Relaxed structures: WMoSi4

In WMoSi4, one W atom in 6 (site 2 of 3) was replaced by V or Nb. All runs used one cell of 36 atoms, in which the atoms and the lattice relaxed.

V substituting for W (site 2 of 3) in WMoSi4 (P2), 1 in 6, relaxed in PBEsol (GPAW):
36
Lattice="-4.5837 6.5469 -0.0024 -4.5837 -6.5469 -0.0024 -4.5795 0 7.9417" pbc="T T T"
V -6.876 1.093 -0.004
W -2.292 1.093 -0.001
W -4.58 3.275 0
Si -8.005 -1.054 0.667
Si -3.435 -1.095 0.693
Si -6.898 -3.264 1.338
Si -9.118 1.083 1.322
Si -4.587 1.085 1.325
Si -6.886 3.242 1.314
Mo -5.727 -1.09 1.985
Mo -5.731 5.452 1.984
Si -4.565 -3.274 2.635
Si -6.896 1.09 2.595
Si -2.308 1.088 2.633
Si -4.564 3.273 2.635
Si -8.023 -1.087 3.283
Si -3.438 -1.086 3.283
W -6.872 -3.275 3.969
Mo -9.165 1.092 3.967
Mo -4.582 1.092 3.97
W -6.875 3.272 3.968
Si -10.308 -1.087 4.652
Si -5.725 -1.086 4.657
Si -9.183 -3.274 5.302
Si -11.435 1.09 5.339
Si -6.855 1.088 5.306
Si -9.182 3.273 5.302
Mo -8.016 -1.095 5.953
Mo -8.019 5.457 5.952
Si -6.861 -3.305 6.623
Si -9.213 1.083 6.612
Si -4.576 1.085 6.614
Si -6.849 3.282 6.598
Si -5.728 -1.095 7.246
Si -10.326 -1.054 7.267
W -9.167 -3.272 7.937

Nb substituting for W (site 2 of 3) in WMoSi4 (P2), 1 in 6, relaxed in PBEsol (GPAW):
36
Lattice="-4.5989 6.5663 0.002 -4.5989 -6.5663 0.002 -4.6023 0 7.9824" pbc="T T T"
W -4.61 -3.283 0.002
Nb -6.898 1.096 0.003
W -2.299 1.091 0.001
W -4.588 3.283 0.002
Si -8.054 -1.099 0.703
Si -3.453 -1.096 0.697
Si -6.913 -3.278 1.349
Si -9.182 1.081 1.358
Si -4.577 1.089 1.355
Si -6.921 3.29 1.359
Mo -5.744 -1.095 2.011
Mo -5.759 5.464 2.007
Si -2.318 1.091 2.648
Si -4.585 -3.281 2.657
Si -6.921 1.098 2.655
Si -4.581 3.284 2.653
Si -8.056 -1.089 3.308
Si -3.459 -1.088 3.309
W -6.897 -3.279 3.983
Mo -9.199 1.095 3.994
Mo -4.601 1.103 3.992
W -6.903 3.287 4.004
Si -10.343 -1.089 4.681
Si -5.743 -1.088 4.675
Si -9.219 -3.282 5.333
Si -11.478 1.098 5.333
Si -6.883 1.091 5.336
Si -9.215 3.285 5.33
Mo -8.041 -1.102 5.979
Mo -8.056 5.471 5.975
Si -6.879 -3.276 6.627
Si -9.217 1.081 6.63
Si -4.625 1.089 6.63
Si -6.887 3.288 6.637
Si -10.345 -1.099 7.285
Si -5.749 -1.096 7.287
